Computed properties of CdTaN2 (I41/amd)

This crystal was built from MgTaN2 (I41/amd) by replacing Mg by Cd.

Method
r2SCAN: meta-GGA DFT (our DFT code), gave the structure
HSE06: hybrid DFT (our DFT code), relaxed for itself
PBEsol: plane-wave DFT (our DFT code), relaxed for itself
PET-MAD-S 1.6: machine-learned potential, relaxed for itself

Computing times, on virtual CPUs of a shared AMD EPYC server
Method | k-points | One run
r2SCAN (our DFT code) | 11×11×11 | 73 s on 1 CPU
r2SCAN (VASP) | 11×11×11 | not given
PBEsol (our DFT code) | 11×11×11 | 51 s on 1 CPU
TM (VASP) | 11×11×11 | not given
r2SCAN+SOC (our DFT code) | 11×11×11 | 2.9 min on 4 CPUs
HSE06 (our DFT code) | 10×10×10 | 42 s on 12 CPUs
PET-MAD-S 1.6 | n/a | under 1 s on 1 CPU
One run is the wall time to compute the 8-atom cell from scratch, at fixed geometry with those k-points, plus any analysis of its bands, orbitals and charges, which differs between methods.

A machine-learned potential finds that this structure, once disturbed, distorts and gains at least 301 meV per atom. HSE06 tends to make a metal's bands too wide and its moments too large, so a GGA is often nearer to measurement. The density of states is a broadened average over interpolated bands, and can be 20% or more from the value at the Fermi level itself.

Structure
The crystal is tetragonal (I41/amd). Its primitive cell in extended XYZ format, in Å:
8
Lattice="-2.2469 2.2469 4.7054 2.2469 -2.2469 4.7054 2.2469 2.2469 -4.7054" pbc="T T T"
N 0 0 7.222
N 0 2.247 4.542
N 0 2.247 0.164
N 0 0 2.189
Cd 2.247 0 2.353
Cd 0 0 4.705
Ta 0 0 0
Ta 0 2.247 2.353

Properties
Method | Formation energy (eV/atom) | Volume per atom (Å³) | Density of states at E_F (states/eV per atom) | Highest phonon at Γ (cm⁻¹)
r2SCAN | −0.243 | 11.88 | 0.45 | n/a
HSE06 | −0.086 | 11.74 | 0.29 | n/a
PBEsol | −0.200 | 11.69 | 0.45 | 527
PET-MAD-S 1.6 | −0.319 | 11.78 | n/a | 575

It has no band gap in r2SCAN, and the states at the Fermi level are mainly Ta d. It has none in HSE06 either.

Stability
At 0 K, PBEsol finds it unstable, with imaginary vibration at the zone centre (down to 85i cm⁻¹).